Computed properties of ZrNbFe2AsP (Pmn21)

ZrNbFe2AsP was modelled from ZrFeP (Pnma) by replacing 50% of the Zr by Nb in an ordered pattern, then replacing 50% of the P by As in an ordered pattern.

r2SCAN: meta-GGA DFT (our DFT code), gave the structure
HSE06: hybrid DFT (our DFT code), at the r2SCAN geometry
PBEsol: plane-wave DFT (our DFT code), relaxed for itself
PET-OMat-S: machine-learned potential, relaxed for itself

Computing times, on virtual CPUs of a shared AMD EPYC server
Method | k-points | One run
r2SCAN (our DFT code) | 6×9×5 | 2 min on 1 CPU
r2SCAN (VASP) | 6×9×5 | not given
PBEsol (our DFT code) | 6×9×5 | 81 s on 1 CPU
SCAN (VASP) | 6×9×5 | not given
MS0 (VASP) | 6×9×5 | not given
HSE06 (our DFT code) | 6×9×5 | 1.7 min on 8 CPUs
HSE03 (our DFT code) | 6×9×5 | 77 s on 8 CPUs
PET-OMat-S | n/a | under 1 s on 1 CPU
PBEsol+DMFT (w2dynamics) | 10×6×6 | not given
One run is the wall time to compute the 12-atom cell from scratch, at fixed geometry with those k-points, plus any analysis of its bands, orbitals and charges, which differs between methods. DMFT's k-points and times are for primitive cells, which can have fewer atoms, and one run covers its bands and all the iterations of its loop.

The properties listed below are for a state with no moment on Fe. The formation energy's elemental references include orthorhombic P. HSE06 tends to make a metal's bands too wide and its moments too large, so a GGA is often nearer to measurement. The density of states is a broadened average over interpolated bands, and can be 20% or more from the value at the Fermi level itself.

The crystal is orthorhombic (Pmn21). Its primitive cell in extended XYZ format, in Å:
12
Lattice="0 -6.313 0 0 0 3.729 -7.0321 0 0" pbc="T T T"
As -2.716 -4.93 0.932
As -6.232 -4.54 2.797
P -4.328 -1.413 2.797
P -0.812 -1.744 0.932
Fe -0.437 -3.976 0.932
Fe -6.595 -2.192 2.797
Fe -3.953 -5.494 2.797
Fe -3.079 -0.964 0.932
Nb -4.801 -3.205 0.932
Nb -1.285 -6.264 2.797
Zr -2.219 -3.022 2.797
Zr -5.735 -0.134 0.932

Method | Formation energy (eV/atom) | Volume per atom (Å³) | Bulk modulus (GPa) | Density of states within 0.4 eV of E_F (states/eV per atom)
r2SCAN | −0.680 | 13.80 | n/a | 0.63
HSE06 | n/a | n/a | n/a | 0.43
PBEsol | −0.912 | 13.56 | n/a | 0.70
PET-OMat-S | −0.782 | 14.03 | 201 | n/a

It has no band gap in r2SCAN, and the states at the Fermi level are mainly Fe d. It has none in HSE06 or HSE03 either. Dynamical mean-field theory (PBEsol+DMFT in w2dynamics; U = 6.6 eV and J = 0.82 eV on Fe d; U = 3 eV and J = 0.48 eV on Nb d; a static U of 2 eV on As p and 2 eV on P p) describes the paramagnet at 600 K. Such results depend on U and J, and some true Mott insulators stay metals. The paramagnet is a Fermi liquid. It has a mass enhancement of 1.3 and no large unscreened d moment.

At 0 K, PET-OMat-S finds no imaginary vibration in a supercell of 48 atoms. Its r2SCAN energy of mixing from ZrNbFe2P2 and ZrNbFe2As2 in the Pmn21 structure is +8 meV/atom.